Relaxed structures: Fe3TlTe3

A uniaxial stress strained Fe3TlTe3 along [0001]. Positive strain is tensile. The atoms and the rest of the lattice relaxed, so that the only stress is the imposed one.

Fe3TlTe3 (P63/m), spin-polarized, relaxed in PBEsol (VASP):
{"group": "P6_3/m", "cell": {"a": 9.186, "c": 4.146}, "sites": [["Fe", "6h", 0.0202, 0.1638, 0.75], ["Te", "6h", 0.045, 0.3529, 0.25], ["Tl", "2d", "1/3", "2/3", 0.75]]}

Fe3TlTe3 (P63/m), -1% uniaxial strain along [0001], spin-polarized, relaxed in PBEsol (VASP):
{"group": "P6_3/m", "cell": {"a": 9.215, "c": 4.105}, "sites": [["Fe", "6h", 0.0195, 0.1633, 0.75], ["Te", "6h", 0.0437, 0.3527, 0.25], ["Tl", "2d", "1/3", "2/3", 0.75]]}

Fe3TlTe3 (P63/m), +1% uniaxial strain along [0001], spin-polarized, relaxed in PBEsol (VASP):
{"group": "P6_3/m", "cell": {"a": 9.159, "c": 4.188}, "sites": [["Fe", "6h", 0.0209, 0.1643, 0.75], ["Te", "6h", 0.0463, 0.353, 0.25], ["Tl", "2d", "1/3", "2/3", 0.75]]}

Fe3TlTe3 (P63/m), +2% uniaxial strain along [0001], spin-polarized, relaxed in PBEsol (VASP):
{"group": "P6_3/m", "cell": {"a": 9.133, "c": 4.229}, "sites": [["Fe", "6h", 0.0216, 0.1649, 0.75], ["Te", "6h", 0.0476, 0.3532, 0.25], ["Tl", "2d", "1/3", "2/3", 0.75]]}

Fe3TlTe3 (P63/m), +2% uniaxial strain along [0001], other dimensions held, spin-polarized, relaxed in PBEsol (VASP):
{"group": "P6_3/m", "cell": {"a": 9.187, "c": 4.229}, "sites": [["Fe", "6h", 0.0211, 0.1639, 0.75], ["Te", "6h", 0.0464, 0.3511, 0.25], ["Tl", "2d", "1/3", "2/3", 0.75]]}
